Relaxed structures: Rh8Ni

In Rh8Ni, every Ni atom was replaced by Fe, Cu or Au. Each began in the structure of Rh8Ni, and the atoms and the lattice relaxed within its symmetry.

Rh8Au (I4/mmm), held on the lattice of Rh8Ni, relaxed in PBEsol (VASP):
{"group": "I4/mmm", "cell": {"a": 7.96, "c": 3.754}, "sites": [["Au", "2a", 0, 0, 0], ["Rh", "8h", 0.1711, 0.1711, 0.5], ["Rh", "8i", 0, 0.3374, 0]]}
